Relaxed structures: Pb3CdSSe3

One point defect at a time was put into Pb3CdSSe3: Pb-on-S antisite; Pb-on-Cd antisite. The perfect cell has 32 atoms. Its lattice was held, and the atoms relaxed.

Pb3CdSSe3 (R3m), relaxed in r2SCAN (VASP):
{"group": "R3m", "cell": {"a": 4.246, "c": 41.58}, "sites": [["Cd", "3a", 0, 0, 0.0008], ["Pb", "3a", 0, 0, 0.2526], ["Pb", "3a", 0, 0, 0.4976], ["Pb", "3a", 0, 0, 0.7489], ["S", "3a", 0, 0, 0.1233], ["Se", "3a", 0, 0, 0.3708], ["Se", "3a", 0, 0, 0.6308], ["Se", "3a", 0, 0, 0.8752]]}

A neutral Pb-on-S antisite in Pb3CdSSe3 (R3m), 32-atom cell, relaxed in r2SCAN (VASP):
{"group": "R3m", "cell": {"a": 8.491, "c": 41.58}, "sites": [["Cd", "3a", 0, 0, 0.9986], ["Cd", "9b", 0.0047, 0.5024, 0.9995], ["Pb", "3a", 0, 0, 0.2515], ["Pb", "3a", 0, 0, 0.5023], ["Pb", "3a", 0, 0, 0.7471], ["Pb", "3a", 0, 0, 0.878], ["Pb", "9b", 0.013, 0.5065, 0.2515], ["Pb", "9b", 0.167, 0.3339, 0.0802], ["Pb", "9b", 0.1707, 0.3414, 0.8343], ["S", "9b", 0.1687, 0.3373, 0.2108], ["Se", "3a", 0, 0, 0.1218], ["Se", "3a", 0, 0, 0.3691], ["Se", "3a", 0, 0, 0.6326], ["Se", "9b", 0.1667, 0.3334, 0.4578], ["Se", "9b", 0.1669, 0.3337, 0.9627], ["Se", "9b", 0.1677, 0.3353, 0.7028]]}

A neutral Pb-on-S antisite in Pb3CdSSe3 (R3m), 32-atom cell, relaxed in PBEsol (VASP):
{"group": "R3m", "cell": {"a": 8.404, "c": 40.994}, "sites": [["Cd", "3a", 0, 0, 0.0014], ["Cd", "9b", 0.1689, 0.3377, 0.3337], ["Pb", "3a", 0, 0, 0.1221], ["Pb", "3a", 0, 0, 0.2528], ["Pb", "3a", 0, 0, 0.4975], ["Pb", "3a", 0, 0, 0.7488], ["Pb", "9b", 0.001, 0.5005, 0.253], ["Pb", "9b", 0.0098, 0.5049, 0.4989], ["Pb", "9b", 0.1732, 0.3464, 0.0815], ["S", "9b", 0.0034, 0.5017, 0.1226], ["Se", "3a", 0, 0, 0.3673], ["Se", "3a", 0, 0, 0.6311], ["Se", "3a", 0, 0, 0.8783], ["Se", "9b", 0, 0.5, 0.3707], ["Se", "9b", 0.002, 0.501, 0.6309], ["Se", "9b", 0.1667, 0.3334, 0.2089]]}

A neutral Pb-on-Cd antisite in Pb3CdSSe3 (R3m), 32-atom cell, relaxed in r2SCAN (VASP):
{"group": "R3m", "cell": {"a": 8.491, "c": 41.58}, "sites": [["Cd", "9b", 0.0002, 0.5001, 0.9992], ["Pb", "3a", 0, 0, 0.2498], ["Pb", "3a", 0, 0, 0.5024], ["Pb", "3a", 0, 0, 0.7486], ["Pb", "3a", 0, 0, 0.9992], ["Pb", "9b", 0.0002, 0.5001, 0.5023], ["Pb", "9b", 0.0025, 0.5013, 0.2503], ["Pb", "9b", 0.1677, 0.3355, 0.0814], ["S", "3a", 0, 0, 0.8768], ["S", "9b", 0.1686, 0.3373, 0.2095], ["Se", "3a", 0, 0, 0.1248], ["Se", "3a", 0, 0, 0.3692], ["Se", "3a", 0, 0, 0.6294], ["Se", "9b", 0.002, 0.501, 0.1254], ["Se", "9b", 0.0132, 0.5066, 0.3711], ["Se", "9b", 0.1736, 0.3473, 0.9607]]}

A neutral Pb-on-Cd antisite in Pb3CdSSe3 (R3m), 32-atom cell, relaxed in PBEsol (VASP):
{"group": "R3m", "cell": {"a": 8.404, "c": 40.994}, "sites": [["Cd", "9b", 0.1667, 0.3335, 0.3342], ["Pb", "3a", 0, 0, 0.0009], ["Pb", "3a", 0, 0, 0.2511], ["Pb", "3a", 0, 0, 0.4975], ["Pb", "3a", 0, 0, 0.7507], ["Pb", "9b", 0.0019, 0.5009, 0.252], ["Pb", "9b", 0.1668, 0.3336, 0.8309], ["Pb", "9b", 0.1677, 0.3354, 0.0829], ["S", "3a", 0, 0, 0.1231], ["S", "9b", 0.0037, 0.5019, 0.1239], ["Se", "3a", 0, 0, 0.3703], ["Se", "3a", 0, 0, 0.6312], ["Se", "3a", 0, 0, 0.8753], ["Se", "9b", 0.0142, 0.5071, 0.3726], ["Se", "9b", 0.1676, 0.3353, 0.2079], ["Se", "9b", 0.1733, 0.3466, 0.9623]]}
